Relaxed structures: BiInTe3

Sheets with different numbers of (100) layers were taken from layered BiInTe3, stacked as in the bulk. Indices refer to the conventional cell of the ordered crystal (C2/m). On the hexagonal axes of the simpler crystal in which In and Bi aren't told apart, (100) is of the type {0001}. Each sheet stands free in vacuum, and its atoms and in-plane lattice relaxed.

A sheet of BiInTe3 (C2/m), 1 layer, relaxed in PBE+D3(BJ):
10
Lattice="4.2958 0 0 0 7.425 0 0 0 20.318" pbc="T T F"
Te 2.148 6.289 6.457
Te 0 2.369 6.568
Bi 0 4.944 8.112
In 2.148 1.241 8.177
Te 0 0 10.159
Te 2.148 3.713 10.159
In 2.148 6.184 12.141
Bi 0 2.481 12.206
Te 0 5.056 13.75
Te 2.148 1.136 13.861

A sheet of BiInTe3 (C2/m), 2 layers, relaxed in PBE+D3(BJ) (doubtful: the cells may differ in a second way, such as a distortion that only some of them made, so their differences needn't come from the stated change):
20
Lattice="4.3037 0 0 0 7.4824 0 0 0 30.207" pbc="T T F"
Te 2.152 6.375 6.297
Te 0 2.508 6.593
Bi 0 5.126 8.031
In 2.152 1.193 8.096
Te 0 0.22 10.042
Te 2.152 4.054 10.168
Bi 0 2.641 12.082
In 2.152 6.234 12.173
Te 2.152 1.238 13.707
Te 0 5.146 13.806
Te 2.152 3.585 16.401
Te 0 0.01 16.5
In 0 2.497 18.034
Bi 2.152 6.089 18.125
Te 0 4.676 20.039
Te 2.152 1.028 20.165
In 0 0.055 22.111
Bi 2.152 3.604 22.176
Te 2.152 6.222 23.614
Te 0 2.355 23.91
